Relaxed structures: In2Ga2PSb3

One point defect at a time was put into In2Ga2PSb3: In vacancy (site 3 of 4); P-on-Sb antisite (site 6 of 6). The perfect cell has 48 atoms. Its lattice was held, and the atoms relaxed.

In2Ga2PSb3 (Cm), relaxed in r2SCAN:
{"group": "Cm", "cell": {"a": 7.573, "b": 4.372, "c": 28.794, "beta": 95.03}, "sites": [["Ga", "2a", 0.122, 0, 0.3661], ["Ga", "2a", 0.1287, 0.5, 0.8859], ["Ga", "2a", 0.2477, 0.5, 0.2432], ["Ga", "2a", 0.3753, 0.5, 0.626], ["In", "2a", 0.2524, 0, 0.757], ["In", "2a", 0.3775, 0, 0.1325], ["In", "2a", 0.4984, 0.5, 0.9954], ["In", "2a", 0.499, 0, 0.4971], ["P", "2a", 0.1561, 0.5, 0.9683], ["P", "2a", 0.4072, 0, 0.2215], ["Sb", "2a", 0.0313, 0, 0.0937], ["Sb", "2a", 0.0318, 0.5, 0.5956], ["Sb", "2a", 0.1528, 0, 0.4584], ["Sb", "2a", 0.2787, 0.5, 0.3361], ["Sb", "2a", 0.2851, 0, 0.8552], ["Sb", "2a", 0.4061, 0.5, 0.7182]]}

In2Ga2PSb3 (Cm), relaxed in PBEsol:
{"group": "Cm", "cell": {"a": 7.538, "b": 4.352, "c": 28.652, "beta": 95.03}, "sites": [["Ga", "2a", 0.1219, 0, 0.3658], ["Ga", "2a", 0.1287, 0.5, 0.8862], ["Ga", "2a", 0.2475, 0.5, 0.2426], ["Ga", "2a", 0.3753, 0.5, 0.626], ["In", "2a", 0.2525, 0, 0.7574], ["In", "2a", 0.3777, 0, 0.1327], ["In", "2a", 0.4983, 0.5, 0.995], ["In", "2a", 0.499, 0, 0.4972], ["P", "2a", 0.1562, 0.5, 0.9688], ["P", "2a", 0.4072, 0, 0.2217], ["Sb", "2a", 0.0313, 0, 0.0935], ["Sb", "2a", 0.0318, 0.5, 0.5955], ["Sb", "2a", 0.1527, 0, 0.4582], ["Sb", "2a", 0.2786, 0.5, 0.3358], ["Sb", "2a", 0.2851, 0, 0.8554], ["Sb", "2a", 0.4062, 0.5, 0.7182]]}

A neutral In vacancy (site 3 of 4) in In2Ga2PSb3 (Cm), 48-atom cell, relaxed in r2SCAN:
47
Lattice="0 7.5725 0 6.558 3.7863 0 -2.186 -1.2621 -28.6828" pbc="T T T"
Sb 0.007 2.52 -25.974
Sb 4.369 2.522 -25.974
Sb 2.186 6.319 -25.974
In 2.188 1.263 -24.787
In 0.001 5.048 -24.816
In 4.372 5.05 -24.816
P 0.002 5.05 -22.266
P 4.374 5.05 -22.266
P 2.188 1.263 -22.233
Ga -0.014 -0.008 -21.604
Ga 2.188 3.806 -21.603
Ga 4.39 7.565 -21.603
Sb -0.009 -0.005 -18.934
Sb 2.188 3.799 -18.933
Sb 4.384 7.568 -18.933
Ga 0.021 2.514 -18.025
Ga 4.356 2.515 -18.022
Ga 2.188 6.333 -18.025
Sb 0.405 2.29 -15.389
Sb 3.964 2.288 -15.388
Sb 2.186 6.778 -15.389
In -0.001 5.048 -14.562
In 4.371 5.048 -14.562
Sb 2.183 1.26 -11.964
Sb -0.003 5.047 -11.685
Sb 4.369 5.047 -11.685
Ga 0.068 0.039 -10.881
Ga 2.183 3.702 -10.881
Ga 4.297 7.613 -10.881
Sb 0.005 0.003 -8.195
Sb 2.185 3.777 -8.194
Sb 4.363 7.576 -8.194
In -0.005 2.524 -7.038
In 4.372 2.524 -7.037
In 2.184 6.307 -7.038
Sb -0.002 2.525 -4.199
Sb 4.374 2.525 -4.197
Sb 2.186 6.308 -4.199
Ga 2.185 1.262 -3.305
Ga 0 5.048 -3.299
Ga 4.372 5.049 -3.299
P 2.185 1.262 -0.925
P 0.001 5.048 -0.921
P 4.372 5.05 -0.921
In -0.001 0 -0.136
In 2.188 3.785 -0.136
In 4.372 7.575 -0.136

A neutral In vacancy (site 3 of 4) in In2Ga2PSb3 (Cm), 48-atom cell, relaxed in PBEsol:
47
Lattice="0 7.5376 0 6.5278 3.7688 0 -2.1759 -1.2563 -28.5414" pbc="T T T"
Sb 0.009 2.508 -25.843
Sb 4.346 2.509 -25.843
Sb 2.177 6.292 -25.843
In 0.001 5.025 -24.675
In 4.353 5.026 -24.675
In 2.178 1.257 -24.639
P 2.177 1.257 -22.094
P 0.002 5.026 -22.134
P 4.353 5.026 -22.134
Ga -0.016 -0.009 -21.48
Ga 2.177 3.789 -21.479
Ga 4.37 7.528 -21.479
Sb -0.01 -0.006 -18.809
Sb 2.178 3.782 -18.809
Sb 4.365 7.532 -18.809
Ga 0.022 2.502 -17.895
Ga 4.333 2.502 -17.891
Ga 2.177 6.306 -17.895
Sb 0.448 2.255 -15.262
Sb 3.9 2.252 -15.26
Sb 2.177 6.798 -15.262
In -0.001 5.026 -14.511
In 4.352 5.024 -14.511
Sb 2.174 1.255 -12.019
Sb -0.001 5.025 -11.649
Sb 4.351 5.024 -11.649
Ga 0.082 0.047 -10.869
Ga 2.175 3.672 -10.871
Ga 4.267 7.585 -10.871
Sb 0.01 0.006 -8.189
Sb 2.174 3.752 -8.19
Sb 4.337 7.545 -8.19
In -0.009 2.515 -7.021
In 4.356 2.515 -7.019
In 2.174 6.272 -7.021
Sb -0.004 2.515 -4.193
Sb 4.355 2.515 -4.19
Sb 2.176 6.277 -4.193
Ga 2.175 1.256 -3.3
Ga 0.001 5.024 -3.289
Ga 4.352 5.026 -3.289
P 2.175 1.255 -0.924
P 0.001 5.024 -0.915
P 4.352 5.026 -0.915
In -0.001 -0.001 -0.143
In 2.178 3.766 -0.143
In 4.351 7.541 -0.143

A neutral P-on-Sb antisite (site 6 of 6) in In2Ga2PSb3 (Cm), 48-atom cell, relaxed in r2SCAN:
48
Lattice="0 7.5725 0 6.558 3.7863 0 -2.186 -1.2621 -28.6828" pbc="T T T"
Sb 0 2.513 -26.042
Sb 4.363 2.53 -26.042
Sb 2.195 6.315 -26.042
In 2.186 1.262 -24.91
In -0.001 5.048 -24.937
In 4.372 5.048 -24.91
P 2.186 1.263 -22.35
P -0.001 5.048 -22.369
P 4.372 5.048 -22.35
Ga 2.184 3.789 -21.721
Ga 0.001 7.569 -21.721
Ga 4.372 7.573 -21.721
Sb 2.185 3.789 -19.043
Sb 0.001 7.57 -19.043
Sb 4.371 7.572 -19.043
Ga 0 2.523 -18.175
Ga 4.371 2.524 -18.175
Ga 2.186 6.311 -18.161
Sb 0 2.524 -15.518
Sb 4.372 2.525 -15.518
Sb 2.186 6.311 -15.499
In 2.186 1.269 -14.388
In -0.006 5.045 -14.389
In 4.378 5.045 -14.388
Sb 2.186 1.279 -11.552
Sb -0.014 5.04 -11.553
Sb 4.387 5.04 -11.552
Ga 2.186 3.814 -10.666
Ga 0.024 7.559 -10.666
Ga 4.349 7.559 -10.667
Sb 2.186 3.84 -8.012
Sb 0.047 7.546 -8.012
Sb 4.325 7.545 -8.013
In 0 2.525 -6.973
In 4.373 10.096 -6.973
In 2.185 6.31 -6.723
Sb 0 2.525 -4.168
Sb 4.373 2.524 -4.168
P 2.186 6.311 -4.114
Ga 0.149 5.134 -3.354
Ga 4.224 5.135 -3.354
Ga 2.187 8.663 -3.354
P 0.025 5.063 -0.983
P 4.347 5.063 -0.983
P 2.186 8.806 -0.983
In -0.008 0.005 -0.191
In 2.186 3.777 -0.191
In 4.38 7.577 -0.191

A neutral P-on-Sb antisite (site 6 of 6) in In2Ga2PSb3 (Cm), 48-atom cell, relaxed in PBEsol:
48
Lattice="0 7.5376 0 6.5278 3.7688 0 -2.1759 -1.2563 -28.5414" pbc="T T T"
Sb -0.001 2.5 -25.929
Sb 4.341 2.518 -25.929
Sb 2.186 6.287 -25.927
In 2.175 1.256 -24.777
In -0.001 5.024 -24.808
In 4.351 5.024 -24.777
P -0.001 5.024 -22.252
P 2.176 1.257 -22.23
P 4.352 5.024 -22.23
Ga 2.173 3.772 -21.626
Ga 0.001 7.533 -21.626
Ga 4.352 7.538 -21.626
Sb 2.174 3.772 -18.955
Sb 0.002 7.535 -18.955
Sb 4.351 7.537 -18.955
Ga 0 2.511 -18.094
Ga 4.351 2.513 -18.094
Ga 2.177 6.282 -18.076
Sb 0 2.512 -15.447
Sb 4.351 2.513 -15.447
Sb 2.176 6.282 -15.424
In 2.176 1.265 -14.31
In -0.008 5.021 -14.312
In 4.359 5.021 -14.31
Sb 2.176 1.276 -11.493
Sb -0.016 5.016 -11.494
Sb 4.369 5.016 -11.493
Ga 2.176 3.798 -10.61
Ga 0.026 7.523 -10.61
Ga 4.327 7.523 -10.61
Sb 2.176 3.826 -7.968
Sb 0.049 7.509 -7.968
Sb 4.302 7.509 -7.968
In 0 2.513 -6.918
In 4.352 2.512 -6.918
In 2.175 6.281 -6.667
Sb 0.001 2.513 -4.129
Sb 4.353 2.513 -4.129
P 2.176 6.282 -4.084
Ga 0.151 5.112 -3.344
Ga 4.202 5.112 -3.344
Ga 2.177 8.621 -3.344
P 0.025 5.039 -0.972
P 4.328 5.04 -0.973
P 2.177 8.766 -0.973
In -0.009 0.006 -0.216
In 2.177 3.758 -0.216
In 4.362 7.544 -0.215
